Relaxed structures: La3In4Ge2

Biaxial strain was applied to La3In4Ge2 in the (001) plane. Positive strain is tensile. Indices refer to the conventional cell of the ordered crystal (C2/m). The atoms and the rest of the lattice relaxed, so that the only stress is the imposed one.

La3In4Ge2 (C2/m), -3% biaxial strain in the (001) plane, relaxed in r2SCAN:
{"group": "C2/m", "cell": {"a": 11.888, "b": 4.403, "c": 9.229, "beta": 99.71}, "sites": [["Ge", "4i", 0.1428, 0.5, 0.3106], ["In", "4i", 0.0288, 0, 0.3586], ["In", "4i", 0.1961, 0.5, 0.0403], ["La", "2a", 0, 0, 0], ["La", "4i", 0.172, 0.5, 0.6644]]}

La3In4Ge2 (C2/m), -3% biaxial strain in the (001) plane, relaxed in PBEsol:
{"group": "C2/m", "cell": {"a": 11.577, "b": 4.4, "c": 9.117, "beta": 102.0}, "sites": [["Ge", "4i", 0.1394, 0.5, 0.3088], ["In", "4i", 0.0277, 0, 0.3588], ["In", "4i", 0.1992, 0.5, 0.0434], ["La", "2a", 0, 0, 0], ["La", "4i", 0.1729, 0.5, 0.6632]]}

La3In4Ge2 (C2/m), -3% biaxial strain in the (001) plane, relaxed in HSE06:
{"group": "C2/m", "cell": {"a": 11.794, "b": 4.412, "c": 9.201, "beta": 100.63}, "sites": [["Ge", "4i", 0.1405, 0.5, 0.3083], ["In", "4i", 0.0296, 0, 0.3599], ["In", "4i", 0.1982, 0.5, 0.0421], ["La", "2a", 0, 0, 0], ["La", "4i", 0.1723, 0.5, 0.6638]]}

La3In4Ge2 (C2/m), -1.5% biaxial strain in the (001) plane, relaxed in r2SCAN:
{"group": "C2/m", "cell": {"a": 12.073, "b": 4.471, "c": 9.189, "beta": 99.72}, "sites": [["Ge", "4i", 0.1439, 0.5, 0.3114], ["In", "4i", 0.0291, 0, 0.3579], ["In", "4i", 0.1948, 0.5, 0.0372], ["La", "2a", 0, 0, 0], ["La", "4i", 0.172, 0.5, 0.664]]}

La3In4Ge2 (C2/m), -1.5% biaxial strain in the (001) plane, relaxed in PBEsol:
{"group": "C2/m", "cell": {"a": 11.756, "b": 4.468, "c": 9.076, "beta": 101.94}, "sites": [["Ge", "4i", 0.1407, 0.5, 0.3092], ["In", "4i", 0.0282, 0, 0.3582], ["In", "4i", 0.1969, 0.5, 0.0391], ["La", "2a", 0, 0, 0], ["La", "4i", 0.1727, 0.5, 0.6631]]}

La3In4Ge2 (C2/m), -1.5% biaxial strain in the (001) plane, relaxed in HSE06:
{"group": "C2/m", "cell": {"a": 11.977, "b": 4.48, "c": 9.164, "beta": 100.61}, "sites": [["Ge", "4i", 0.1416, 0.5, 0.3092], ["In", "4i", 0.03, 0, 0.3592], ["In", "4i", 0.1966, 0.5, 0.0389], ["La", "2a", 0, 0, 0], ["La", "4i", 0.1722, 0.5, 0.6635]]}

La3In4Ge2 (C2/m), +1.5% biaxial strain in the (001) plane, relaxed in r2SCAN:
{"group": "C2/m", "cell": {"a": 12.442, "b": 4.607, "c": 9.126, "beta": 99.88}, "sites": [["Ge", "4i", 0.1455, 0.5, 0.3127], ["In", "4i", 0.0299, 0, 0.3574], ["In", "4i", 0.1931, 0.5, 0.0333], ["La", "2a", 0, 0, 0], ["La", "4i", 0.1724, 0.5, 0.6631]]}

La3In4Ge2 (C2/m), +1.5% biaxial strain in the (001) plane, relaxed in PBEsol:
{"group": "C2/m", "cell": {"a": 12.114, "b": 4.604, "c": 9.02, "beta": 102.15}, "sites": [["Ge", "4i", 0.1421, 0.5, 0.31], ["In", "4i", 0.0294, 0, 0.3579], ["In", "4i", 0.1947, 0.5, 0.0344], ["La", "2a", 0, 0, 0], ["La", "4i", 0.1725, 0.5, 0.6623]]}

La3In4Ge2 (C2/m), +1.5% biaxial strain in the (001) plane, relaxed in HSE06:
{"group": "C2/m", "cell": {"a": 12.343, "b": 4.617, "c": 9.106, "beta": 100.72}, "sites": [["Ge", "4i", 0.1432, 0.5, 0.3105], ["In", "4i", 0.031, 0, 0.3587], ["In", "4i", 0.1949, 0.5, 0.0349], ["La", "2a", 0, 0, 0], ["La", "4i", 0.1724, 0.5, 0.6626]]}

La3In4Ge2 (C2/m), +3% biaxial strain in the (001) plane, relaxed in r2SCAN:
{"group": "C2/m", "cell": {"a": 12.626, "b": 4.675, "c": 9.096, "beta": 100.05}, "sites": [["Ge", "4i", 0.1463, 0.5, 0.3132], ["In", "4i", 0.0305, 0, 0.3574], ["In", "4i", 0.1925, 0.5, 0.032], ["La", "2a", 0, 0, 0], ["La", "4i", 0.1728, 0.5, 0.6626]]}

La3In4Ge2 (C2/m), +3% biaxial strain in the (001) plane, relaxed in PBEsol:
{"group": "C2/m", "cell": {"a": 12.293, "b": 4.672, "c": 8.995, "beta": 102.4}, "sites": [["Ge", "4i", 0.1426, 0.5, 0.3102], ["In", "4i", 0.0303, 0, 0.3582], ["In", "4i", 0.1941, 0.5, 0.033], ["La", "2a", 0, 0, 0], ["La", "4i", 0.1726, 0.5, 0.6617]]}

La3In4Ge2 (C2/m), +3% biaxial strain in the (001) plane, relaxed in HSE06:
{"group": "C2/m", "cell": {"a": 12.526, "b": 4.685, "c": 9.08, "beta": 100.82}, "sites": [["Ge", "4i", 0.144, 0.5, 0.3112], ["In", "4i", 0.0317, 0, 0.3588], ["In", "4i", 0.1942, 0.5, 0.0336], ["La", "2a", 0, 0, 0], ["La", "4i", 0.1726, 0.5, 0.6621]]}

La3In4Ge2 (C2/m), +3% biaxial strain in the (001) plane, other dimensions held, relaxed in r2SCAN:
{"group": "C2/m", "cell": {"a": 12.625, "b": 4.675, "c": 9.165, "beta": 100.12}, "sites": [["Ge", "4i", 0.1467, 0.5, 0.3134], ["In", "4i", 0.0299, 0, 0.357], ["In", "4i", 0.1923, 0.5, 0.0321], ["La", "2a", 0, 0, 0], ["La", "4i", 0.173, 0.5, 0.6627]]}

La3In4Ge2 (C2/m), +3% biaxial strain in the (001) plane, other dimensions held, relaxed in PBEsol:
{"group": "C2/m", "cell": {"a": 12.293, "b": 4.672, "c": 9.058, "beta": 102.35}, "sites": [["Ge", "4i", 0.1431, 0.5, 0.3106], ["In", "4i", 0.0297, 0, 0.3578], ["In", "4i", 0.1939, 0.5, 0.033], ["La", "2a", 0, 0, 0], ["La", "4i", 0.1728, 0.5, 0.6619]]}

La3In4Ge2 (C2/m), +3% biaxial strain in the (001) plane, other dimensions held, relaxed in HSE06:
{"group": "C2/m", "cell": {"a": 12.525, "b": 4.685, "c": 9.144, "beta": 100.99}, "sites": [["Ge", "4i", 0.1443, 0.5, 0.3113], ["In", "4i", 0.0311, 0, 0.3584], ["In", "4i", 0.1941, 0.5, 0.0337], ["La", "2a", 0, 0, 0], ["La", "4i", 0.1728, 0.5, 0.6622]]}
